Relaxed structures: CaMgGa2Al

Films of CaMgGa2Al with (100) faces were cut to different thicknesses. Each has the bulk's composition, and bare surfaces. The in-plane lattice was held at the bulk's, and all atoms relaxed.

CaMgGa2Al (I-4m2), relaxed in r2SCAN+rVV10:
{"group": "I-4m2", "cell": {"a": 4.264, "c": 11.362}, "sites": [["Al", "2d", 0, 0.5, 0.75], ["Ca", "2a", 0, 0, 0], ["Ga", "4e", 0, 0, 0.3919], ["Mg", "2c", 0, 0.5, 0.25]]}

The (100) surface of CaMgGa2Al (I-4m2), 4.2 Å film, relaxed in r2SCAN:
10
Lattice="4.2784 0 0 0 11.3899 0 0 0 15.1248" pbc="T T F"
Mg 0 2.701 5.855
Ga 2.139 0.988 6.174
Ca 2.139 6.119 6.843
Ga 2.139 9.995 7.007
Al 0 8.673 7.273
Al 2.139 2.978 7.852
Ga 0 4.3 8.118
Ca 0 0.424 8.281
Ga 0 6.683 8.951
Mg 2.139 8.396 9.269

The (100) surface of CaMgGa2Al (I-4m2), 4.2 Å film, relaxed in PBEsol:
10
Lattice="4.2507 0 0 0 11.3815 0 0 0 15.1248" pbc="T T F"
Mg 0 2.758 5.887
Ga 2.125 1.009 6.162
Ca 2.125 6.07 6.876
Ga 2.125 9.984 6.936
Al 0 8.633 7.201
Al 2.125 2.943 7.924
Ca 0 0.379 8.248
Ga 0 4.293 8.189
Ga 0 6.7 8.963
Mg 2.125 8.449 9.238

The (100) surface of CaMgGa2Al (I-4m2), 4.2 Å film, relaxed in r2SCAN+rVV10:
10
Lattice="4.2646 0 0 0 11.3616 0 0 0 15.1248" pbc="T T F"
Mg 0 2.704 5.856
Ga 2.132 0.986 6.177
Ca 2.132 6.1 6.836
Ga 2.132 9.968 6.996
Al 0 8.646 7.26
Al 2.132 2.965 7.865
Ga 0 4.287 8.129
Ca 0 0.419 8.289
Ga 0 6.667 8.947
Mg 2.132 8.385 9.268

The (100) surface of CaMgGa2Al (I-4m2), 6.4 Å film, relaxed in r2SCAN:
15
Lattice="4.2784 0 0 0 11.3899 0 0 0 17.2496" pbc="T T F"
Ga 2.139 10.044 6.38
Mg 0 2.781 6.47
Al 0 8.617 6.523
Ga 2.139 1.114 6.618
Ca 2.139 5.893 6.661
Al 2.139 2.873 8.625
Ga 0 4.469 8.625
Ga 0 6.971 8.625
Mg 2.139 8.616 8.625
Ca 0 11.295 8.625
Ga 2.139 1.114 10.632
Ca 2.139 5.893 10.589
Al 0 8.617 10.727
Mg 0 2.781 10.779
Ga 2.139 10.044 10.87

The (100) surface of CaMgGa2Al (I-4m2), 6.4 Å film, relaxed in PBEsol:
15
Lattice="4.2507 0 0 0 11.3815 0 0 0 17.2496" pbc="T T F"
Ga 2.125 10.033 6.334
Mg 0 2.801 6.455
Al 0 8.57 6.501
Ga 2.125 1.111 6.613
Ca 2.125 5.886 6.679
Al 2.125 2.866 8.625
Ga 0 4.471 8.625
Ga 0 6.972 8.625
Mg 2.125 8.646 8.625
Ca 0 11.297 8.625
Ga 2.125 1.111 10.637
Ca 2.125 5.886 10.571
Al 0 8.57 10.748
Mg 0 2.801 10.794
Ga 2.125 10.033 10.916

The (100) surface of CaMgGa2Al (I-4m2), 6.4 Å film, relaxed in r2SCAN+rVV10:
15
Lattice="4.2646 0 0 0 11.3616 0 0 0 17.2496" pbc="T T F"
Mg 0 2.785 6.444
Ga 2.132 10.025 6.389
Al 0 8.593 6.53
Ga 2.132 1.119 6.606
Ca 2.132 5.864 6.66
Al 2.132 2.857 8.625
Ga 0 4.446 8.625
Ga 0 6.944 8.625
Mg 2.132 8.59 8.625
Ca 0 11.283 8.625
Ga 2.132 1.119 10.643
Ca 2.132 5.864 10.589
Al 0 8.593 10.719
Mg 0 2.785 10.806
Ga 2.132 10.025 10.861

The (100) surface of CaMgGa2Al (I-4m2), 8.5 Å film, relaxed in r2SCAN:
20
Lattice="4.2784 0 0 0 11.3899 0 0 0 19.3743" pbc="T T F"
Mg 0 2.705 6.181
Ga 2.139 1.067 6.375
Ga 2.139 10.006 6.486
Ca 2.139 6.005 6.705
Al 0 8.664 6.741
Ga 0 4.425 8.277
Al 2.139 2.806 8.402
Ca 0 0.01 8.638
Ga 0 6.942 8.702
Mg 2.139 8.624 8.841
Mg 0 2.929 10.533
Ga 2.139 1.247 10.673
Ca 2.139 5.705 10.736
Al 0 8.5 10.973
Ga 2.139 10.119 11.098
Al 2.139 2.969 12.633
Ca 0 0.31 12.67
Ga 0 4.311 12.888
Ga 0 6.762 12.999
Mg 2.139 8.4 13.194

The (100) surface of CaMgGa2Al (I-4m2), 8.5 Å film, relaxed in PBEsol:
20
Lattice="4.2507 0 0 0 11.3815 0 0 0 19.3743" pbc="T T F"
Mg 0 2.72 6.174
Ga 2.125 1.062 6.379
Ga 2.125 9.992 6.468
Ca 2.125 5.999 6.738
Al 0 8.638 6.75
Ga 0 4.427 8.285
Al 2.125 2.804 8.406
Ca 0 0.013 8.633
Ga 0 6.932 8.728
Mg 2.125 8.63 8.84
Mg 0 2.94 10.534
Ga 2.125 1.241 10.647
Ca 2.125 5.704 10.741
Al 0 8.495 10.968
Ga 2.125 10.117 11.09
Ca 0 0.308 12.637
Al 2.125 2.947 12.624
Ga 0 4.301 12.906
Ga 0 6.753 12.996
Mg 2.125 8.411 13.2

The (100) surface of CaMgGa2Al (I-4m2), 8.5 Å film, relaxed in r2SCAN+rVV10:
20
Lattice="4.2646 0 0 0 11.3616 0 0 0 19.3743" pbc="T T F"
Mg 0 2.709 6.18
Ga 2.132 1.067 6.386
Ga 2.132 9.984 6.491
Ca 2.132 5.983 6.703
Al 0 8.638 6.741
Ga 0 4.414 8.288
Al 2.132 2.799 8.41
Ca 0 0.009 8.642
Ga 0 6.922 8.705
Mg 2.132 8.601 8.837
Mg 0 2.92 10.537
Ga 2.132 1.241 10.669
Ca 2.132 5.689 10.733
Al 0 8.48 10.964
Ga 2.132 10.094 11.087
Al 2.132 2.957 12.633
Ca 0 0.303 12.672
Ga 0 4.303 12.883
Ga 0 6.748 12.988
Mg 2.132 8.39 13.194

The (100) surface of CaMgGa2Al (I-4m2), 10.6 Å film, relaxed in r2SCAN:
25
Lattice="4.2784 0 0 0 11.3899 0 0 0 21.4991" pbc="T T F"
Mg 0 2.775 6.231
Ga 2.139 1.142 6.384
Ga 2.139 10.049 6.395
Al 0 8.641 6.591
Ca 2.139 5.866 6.689
Al 2.139 2.782 8.526
Ga 0 4.391 8.451
Ca 0 0.024 8.607
Ga 0 6.928 8.637
Mg 2.139 8.583 8.66
Ga 2.139 1.262 10.75
Mg 0 2.877 10.75
Ca 2.139 5.66 10.75
Al 0 8.615 10.75
Ga 2.139 10.208 10.75
Mg 2.139 8.583 12.84
Ca 0 0.024 12.892
Ga 0 6.928 12.862
Al 2.139 2.782 12.974
Ga 0 4.391 13.049
Ca 2.139 5.866 14.81
Al 0 8.641 14.909
Ga 2.139 1.142 15.115
Ga 2.139 10.049 15.104
Mg 0 2.775 15.268

The (100) surface of CaMgGa2Al (I-4m2), 10.6 Å film, relaxed in PBEsol:
25
Lattice="4.2507 0 0 0 11.3815 0 0 0 21.4991" pbc="T T F"
Mg 0 2.794 6.233
Ga 2.125 1.136 6.404
Ga 2.125 10.034 6.392
Al 0 8.612 6.604
Ca 2.125 5.858 6.721
Al 2.125 2.783 8.537
Ga 0 4.392 8.464
Ca 0 0.025 8.618
Ga 0 6.915 8.659
Mg 2.125 8.58 8.669
Ga 2.125 1.263 10.75
Mg 0 2.887 10.75
Ca 2.125 5.656 10.75
Al 0 8.609 10.75
Ga 2.125 10.21 10.75
Ga 0 6.915 12.84
Mg 2.125 8.58 12.83
Ca 0 0.025 12.881
Al 2.125 2.783 12.962
Ga 0 4.392 13.035
Ca 2.125 5.858 14.778
Al 0 8.612 14.895
Ga 2.125 1.136 15.095
Ga 2.125 10.034 15.107
Mg 0 2.794 15.266

The (100) surface of CaMgGa2Al (I-4m2), 10.6 Å film, relaxed in r2SCAN+rVV10:
25
Lattice="4.2646 0 0 0 11.3616 0 0 0 21.4991" pbc="T T F"
Mg 0 2.776 6.231
Ga 2.132 1.139 6.402
Ga 2.132 10.025 6.408
Al 0 8.614 6.598
Ca 2.132 5.852 6.689
Al 2.132 2.777 8.532
Ga 0 4.381 8.458
Ca 0 0.024 8.614
Ga 0 6.908 8.646
Mg 2.132 8.56 8.665
Ga 2.132 1.258 10.75
Mg 0 2.871 10.75
Ca 2.132 5.644 10.75
Al 0 8.592 10.75
Ga 2.132 10.183 10.75
Mg 2.132 8.56 12.834
Ca 0 0.024 12.885
Ga 0 6.908 12.853
Al 2.132 2.777 12.967
Ga 0 4.381 13.041
Ca 2.132 5.852 14.81
Al 0 8.614 14.902
Ga 2.132 1.139 15.097
Ga 2.132 10.025 15.091
Mg 0 2.776 15.268
